Relaxed structures: Li2MnFeO4

In Li2MnFeO4, every Mn atom was replaced by Cr or Ni. Each began in the structure of Li2MnFeO4, and the atoms and the lattice relaxed within its symmetry.

Li2CrFeO4 (I-4m2), spin-polarized, relaxed in PBE (VASP):
{"group": "I-4m2", "cell": {"a": 4.025, "c": 8.803}, "sites": [["Cr", "2a", 0, 0, 0], ["Fe", "2c", 0, 0.5, 0.25], ["Li", "2b", 0, 0, 0.5], ["Li", "2d", 0, 0.5, 0.75], ["O", "4e", 0, 0, 0.2261], ["O", "4f", 0, 0.5, 0.0137]]}

Li2NiFeO4 (I-4m2), spin-polarized, relaxed in PBE (VASP):
{"group": "I-4m2", "cell": {"a": 4.07, "c": 8.252}, "sites": [["Fe", "2c", 0, 0.5, 0.25], ["Li", "2b", 0, 0, 0.5], ["Li", "2d", 0, 0.5, 0.75], ["Ni", "2a", 0, 0, 0], ["O", "4e", 0, 0, 0.2332], ["O", "4f", 0, 0.5, 0.0218]]}
